Relaxed structures: RbAuSe

Biaxial strain was applied to RbAuSe in the (001) plane. Positive strain is tensile. The atoms and the rest of the lattice relaxed, so that the only stress is the imposed one.

RbAuSe (Cmcm), relaxed in PBEsol (VASP):
{"group": "Cmcm", "cell": {"a": 6.762, "b": 8.361, "c": 6.788}, "sites": [["Au", "4a", 0, 0, 0], ["Rb", "4c", 0, 0.365, 0.25], ["Se", "4c", 0, 0.2068, 0.75]]}

RbAuSe (Cmcm), relaxed in LDA (SIESTA):
{"group": "Cmcm", "cell": {"a": 6.519, "b": 8.338, "c": 6.451}, "sites": [["Au", "4a", 0, 0, 0], ["Rb", "4c", 0, 0.3669, 0.25], ["Se", "4c", 0, 0.2232, 0.75]]}

RbAuSe (Cmcm), +1.5% biaxial strain in the (001) plane, relaxed in PBEsol (VASP):
{"group": "Cmcm", "cell": {"a": 6.863, "b": 8.484, "c": 6.704}, "sites": [["Au", "4a", 0, 0, 0], ["Rb", "4c", 0, 0.3622, 0.75], ["Se", "4c", 0, 0.2063, 0.25]]}

RbAuSe (Cmcm), +1.5% biaxial strain in the (001) plane, relaxed in r2SCAN (VASP):
{"group": "Cmcm", "cell": {"a": 6.943, "b": 8.515, "c": 6.816}, "sites": [["Au", "4a", 0, 0, 0], ["Rb", "4c", 0, 0.3638, 0.25], ["Se", "4c", 0, 0.2045, 0.75]]}

RbAuSe (Cmcm), +1.5% biaxial strain in the (001) plane, relaxed in LDA (SIESTA):
{"group": "Cmcm", "cell": {"a": 6.618, "b": 8.465, "c": 6.388}, "sites": [["Au", "4a", 0, 0, 0], ["Rb", "4c", 0, 0.3658, 0.75], ["Se", "4c", 0, 0.2216, 0.25]]}

RbAuSe (Cmcm), +3% biaxial strain in the (001) plane, relaxed in PBEsol (VASP):
{"group": "Cmcm", "cell": {"a": 6.964, "b": 8.609, "c": 6.633}, "sites": [["Au", "4a", 0, 0, 0], ["Rb", "4c", 0, 0.359, 0.75], ["Se", "4c", 0, 0.2054, 0.25]]}

RbAuSe (Cmcm), +3% biaxial strain in the (001) plane, relaxed in r2SCAN (VASP):
{"group": "Cmcm", "cell": {"a": 7.046, "b": 8.64, "c": 6.745}, "sites": [["Au", "4a", 0, 0, 0], ["Rb", "4c", 0, 0.361, 0.75], ["Se", "4c", 0, 0.2036, 0.25]]}

RbAuSe (Cmcm), +3% biaxial strain in the (001) plane, relaxed in LDA (SIESTA):
{"group": "Cmcm", "cell": {"a": 6.715, "b": 8.59, "c": 6.323}, "sites": [["Au", "4a", 0, 0, 0], ["Rb", "4c", 0, 0.3639, 0.25], ["Se", "4c", 0, 0.2202, 0.75]]}

RbAuSe (Cmcm), +4.5% biaxial strain in the (001) plane, relaxed in PBEsol (VASP):
{"group": "Cmcm", "cell": {"a": 7.066, "b": 8.734, "c": 6.577}, "sites": [["Au", "4a", 0, 0, 0], ["Rb", "4c", 0, 0.3551, 0.25], ["Se", "4c", 0, 0.204, 0.75]]}

RbAuSe (Cmcm), +4.5% biaxial strain in the (001) plane, relaxed in r2SCAN (VASP):
{"group": "Cmcm", "cell": {"a": 7.148, "b": 8.766, "c": 6.686}, "sites": [["Au", "4a", 0, 0, 0], ["Rb", "4c", 0, 0.3577, 0.25], ["Se", "4c", 0, 0.2024, 0.75]]}

RbAuSe (Cmcm), +4.5% biaxial strain in the (001) plane, relaxed in LDA (SIESTA):
{"group": "Cmcm", "cell": {"a": 6.813, "b": 8.715, "c": 6.281}, "sites": [["Au", "4a", 0, 0, 0], ["Rb", "4c", 0, 0.3615, 0.25], ["Se", "4c", 0, 0.2182, 0.75]]}

RbAuSe (Cmcm), +4.5% biaxial strain in the (001) plane, other dimensions held, relaxed in PBEsol (VASP):
{"group": "Cmcm", "cell": {"a": 7.066, "b": 8.734, "c": 6.792}, "sites": [["Au", "4a", 0, 0, 0], ["Rb", "4c", 0, 0.352, 0.25], ["Se", "4c", 0, 0.1981, 0.75]]}

RbAuSe (Cmcm), +4.5% biaxial strain in the (001) plane, other dimensions held, relaxed in r2SCAN (VASP):
{"group": "Cmcm", "cell": {"a": 7.148, "b": 8.766, "c": 6.9}, "sites": [["Au", "4a", 0, 0, 0], ["Rb", "4c", 0, 0.3549, 0.25], ["Se", "4c", 0, 0.1966, 0.75]]}

RbAuSe (Cmcm), +4.5% biaxial strain in the (001) plane, other dimensions held, relaxed in LDA (SIESTA):
{"group": "Cmcm", "cell": {"a": 6.813, "b": 8.715, "c": 6.446}, "sites": [["Au", "4a", 0, 0, 0], ["Rb", "4c", 0, 0.3582, 0.25], ["Se", "4c", 0, 0.2142, 0.75]]}
